Relaxed structures from a DFT study of H on Se's site in MoSe2 (P63/mmc)

They can include metastable forms and reference structures, such as a clean host or a free molecule. Learned potentials proposed many of the starting structures, and made any amorphous part.

A periodic cell (HMo18Se35, net moment 1 μB), relaxed in DD-RSH-CAM:
54
Lattice="9.916 0 0 4.958 8.5875 0 0 0 13.0926" pbc="T T T"
Se 1.658 0.949 1.625
Se 8.261 0.949 1.625
Se 4.96 0.951 1.629
Se 3.307 3.815 1.629
Se 6.61 3.815 1.629
Se 9.918 3.817 1.625
Se 4.959 6.675 1.629
Se 8.267 6.677 1.63
Se 11.57 6.676 1.628
Mo 3.302 1.901 3.265
Mo 6.609 1.901 3.264
Mo 9.914 1.901 3.255
Mo 4.955 4.764 3.267
Mo 8.261 4.763 3.265
Mo 11.566 4.764 3.265
Mo 6.608 7.627 3.265
Mo 9.915 7.626 3.266
Mo 13.219 7.627 3.265
Se 1.649 0.955 4.899
Se 4.961 0.952 4.901
Se 8.27 0.954 4.899
Se 3.305 3.813 4.903
Se 6.613 3.812 4.901
Se 9.918 3.807 4.899
Se 4.959 6.678 4.902
Se 8.265 6.675 4.901
Se 11.573 6.676 4.902
Se 8.274 4.719 8.139
Se 9.914 7.63 8.128
Se 3.243 1.89 8.172
Se 6.674 1.92 8.16
Se 11.516 4.712 8.169
Se 4.957 4.765 8.165
Se 6.582 7.669 8.15
Se 13.259 7.688 8.163
H 9.932 1.931 8.923
Mo 4.968 0.952 9.77
Mo 8.35 1.019 9.807
Mo 3.297 3.812 9.785
Mo 6.635 3.813 9.795
Mo 9.861 3.762 9.839
Mo 4.966 6.695 9.791
Mo 8.266 6.672 9.771
Mo 11.566 6.685 9.766
Mo 1.61 0.937 9.855
Se 3.314 1.901 11.427
Se 6.635 1.882 11.416
Se 4.956 4.768 11.419
Se 8.272 4.779 11.443
Se 11.553 4.767 11.414
Se 6.625 7.613 11.444
Se 9.922 7.63 11.399
Se 13.212 7.659 11.406
Se 9.927 1.907 11.533

A periodic cell (HMo18Se35, charge -1, net moment 2 μB), relaxed in DD-RSH-CAM:
54
Lattice="9.916 0 0 4.958 8.5875 0 0 0 13.0926" pbc="T T T"
Se 1.659 0.951 1.623
Se 4.96 0.953 1.627
Se 8.261 0.952 1.623
Se 3.308 3.817 1.628
Se 6.611 3.817 1.628
Se 9.918 3.821 1.623
Se 4.96 6.677 1.628
Se 8.266 6.679 1.628
Se 11.57 6.679 1.627
Mo 3.303 1.904 3.265
Mo 6.61 1.904 3.265
Mo 9.915 1.903 3.254
Mo 4.956 4.766 3.268
Mo 8.262 4.766 3.265
Mo 11.567 4.767 3.265
Mo 6.609 7.63 3.265
Mo 9.915 7.629 3.267
Mo 13.22 7.63 3.265
Se 1.649 0.957 4.9
Se 4.96 0.955 4.903
Se 8.271 0.957 4.9
Se 3.305 3.815 4.904
Se 6.615 3.814 4.904
Se 9.919 3.81 4.9
Se 4.96 6.68 4.904
Se 8.265 6.678 4.903
Se 11.573 6.678 4.904
Se 4.957 4.767 8.147
Se 9.917 7.633 8.139
Se 3.244 1.902 8.156
Se 6.674 1.905 8.156
Se 8.292 4.722 8.155
Se 11.535 4.722 8.157
Se 6.58 7.679 8.154
Se 13.254 7.682 8.156
H 9.906 1.798 8.963
Mo 1.614 0.972 9.842
Mo 4.963 0.96 9.77
Mo 8.314 0.978 9.844
Mo 3.307 3.816 9.776
Mo 6.616 3.817 9.778
Mo 9.916 3.788 9.85
Mo 4.963 6.679 9.781
Mo 8.265 6.683 9.773
Mo 11.578 6.682 9.77
Se 3.31 1.907 11.421
Se 6.607 1.906 11.422
Se 4.958 4.765 11.414
Se 8.253 4.781 11.428
Se 11.579 4.777 11.427
Se 6.612 7.622 11.425
Se 9.919 7.634 11.393
Se 13.222 7.624 11.425
Se 9.918 1.913 11.528

A periodic cell (HMo18Se35, charge -2, net moment 3 μB), relaxed in DD-RSH-CAM:
54
Lattice="9.916 0 0 4.958 8.5875 0 0 0 13.0926" pbc="T T T"
Se 1.657 0.952 1.635
Se 4.964 0.954 1.63
Se 8.261 0.953 1.632
Se 3.307 3.817 1.638
Se 6.614 3.818 1.637
Se 9.922 3.827 1.625
Se 4.962 6.679 1.633
Se 8.264 6.68 1.635
Se 11.565 6.681 1.634
Mo 3.309 1.896 3.265
Mo 6.611 1.905 3.265
Mo 9.909 1.917 3.255
Mo 4.959 4.766 3.269
Mo 8.269 4.766 3.265
Mo 11.562 4.771 3.265
Mo 6.611 7.628 3.266
Mo 9.909 7.631 3.267
Mo 13.211 7.627 3.264
Se 1.647 0.958 4.89
Se 4.965 0.956 4.901
Se 8.271 0.957 4.891
Se 3.304 3.815 4.895
Se 6.617 3.815 4.897
Se 9.923 3.816 4.899
Se 4.96 6.681 4.898
Se 8.263 6.679 4.897
Se 11.568 6.68 4.896
Se 4.957 4.766 8.142
Se 9.918 7.632 8.137
Se 3.245 1.901 8.152
Se 6.673 1.907 8.155
Se 8.291 4.724 8.157
Se 11.535 4.725 8.155
Se 6.581 7.677 8.151
Se 13.254 7.682 8.155
H 9.914 1.727 8.991
Mo 1.613 0.972 9.836
Mo 4.963 0.959 9.768
Mo 8.313 0.978 9.841
Mo 3.307 3.816 9.774
Mo 6.613 3.817 9.776
Mo 4.964 6.676 9.779
Mo 8.264 6.686 9.774
Mo 11.578 6.683 9.77
Mo 9.918 3.801 9.854
Se 3.31 1.907 11.419
Se 6.605 1.907 11.421
Se 4.957 4.765 11.413
Se 8.247 4.785 11.431
Se 11.584 4.782 11.43
Se 6.61 7.623 11.424
Se 9.92 7.635 11.394
Se 13.225 7.625 11.425
Se 9.917 1.918 11.521

A periodic cell (HMo18Se35, charge -3), relaxed in DD-RSH-CAM:
54
Lattice="9.916 0 0 4.958 8.5875 0 0 0 13.0926" pbc="T T T"
Se 1.662 0.956 1.61
Se 4.959 0.953 1.629
Se 8.249 0.962 1.605
Se 3.295 3.828 1.623
Se 6.618 3.824 1.623
Se 9.923 3.825 1.639
Se 4.961 6.676 1.635
Se 8.259 6.69 1.619
Se 11.581 6.695 1.603
Mo 3.289 1.915 3.262
Mo 6.615 1.917 3.263
Mo 9.908 1.877 3.254
Mo 4.956 4.75 3.27
Mo 8.255 4.788 3.267
Mo 11.577 4.816 3.267
Mo 9.928 7.618 3.268
Mo 6.615 7.657 3.264
Mo 13.209 7.659 3.262
Se 1.657 0.964 4.912
Se 4.96 0.959 4.9
Se 8.256 0.968 4.916
Se 3.291 3.824 4.912
Se 6.624 3.818 4.911
Se 9.925 3.813 4.894
Se 4.96 6.682 4.897
Se 8.257 6.693 4.913
Se 11.587 6.702 4.929
Se 6.576 7.655 8.133
Se 13.252 7.652 8.129
Se 3.232 1.908 8.169
Se 6.697 1.91 8.169
Se 8.3 4.734 8.163
Se 11.513 4.721 8.171
Se 4.958 4.781 8.163
Se 9.916 7.64 8.154
H 9.924 1.325 8.87
Mo 1.591 0.928 9.816
Mo 8.354 0.923 9.809
Mo 4.967 0.967 9.773
Mo 3.303 3.838 9.779
Mo 6.625 3.847 9.788
Mo 4.96 6.694 9.796
Mo 8.25 6.696 9.785
Mo 11.59 6.692 9.78
Mo 9.899 3.881 9.906
Se 3.298 1.911 11.403
Se 6.631 1.908 11.404
Se 4.955 4.771 11.422
Se 11.595 4.804 11.446
Se 6.613 7.637 11.438
Se 13.222 7.635 11.439
Se 9.92 7.652 11.401
Se 9.917 1.938 11.476
Se 8.225 4.821 11.453

A periodic cell (HMo18Se35, charge -1), relaxed in DD-RSH-CAM:
54
Lattice="9.916 0 0 4.958 8.5875 0 0 0 13.0926" pbc="T T T"
Se 1.655 0.953 1.623
Se 4.957 0.955 1.626
Se 8.256 0.954 1.62
Se 3.303 3.82 1.627
Se 6.605 3.821 1.627
Se 9.913 3.823 1.622
Se 4.956 6.68 1.628
Se 8.264 6.682 1.628
Se 11.568 6.681 1.621
Mo 3.298 1.906 3.265
Mo 6.605 1.907 3.263
Mo 9.909 1.905 3.252
Mo 4.95 4.769 3.269
Mo 8.257 4.769 3.265
Mo 11.562 4.771 3.263
Mo 6.605 7.632 3.266
Mo 9.914 7.63 3.266
Mo 13.215 7.631 3.262
Se 1.646 0.959 4.899
Se 4.957 0.957 4.902
Se 8.265 0.958 4.897
Se 3.298 3.817 4.906
Se 6.609 3.817 4.902
Se 9.915 3.813 4.898
Se 4.954 6.684 4.906
Se 8.262 6.681 4.903
Se 11.571 6.68 4.905
Se 6.654 1.962 8.133
Se 8.237 4.718 8.126
Se 9.938 7.628 8.137
Se 3.244 1.873 8.175
Se 11.486 4.698 8.195
Se 4.942 4.767 8.158
Se 6.599 7.665 8.15
Se 13.269 7.736 8.196
H 10.134 1.67 8.932
Mo 4.978 0.955 9.774
Mo 8.323 1.134 9.796
Mo 9.785 3.737 9.83
Mo 3.3 3.797 9.78
Mo 6.607 3.83 9.804
Mo 4.999 6.68 9.787
Mo 8.277 6.671 9.771
Mo 11.582 6.683 9.778
Mo 1.637 0.914 9.875
Se 3.326 1.899 11.431
Se 6.614 1.899 11.429
Se 11.527 4.747 11.39
Se 4.927 4.774 11.429
Se 8.264 4.788 11.444
Se 6.633 7.59 11.447
Se 9.939 7.627 11.401
Se 13.231 7.693 11.378
Se 9.934 1.906 11.526
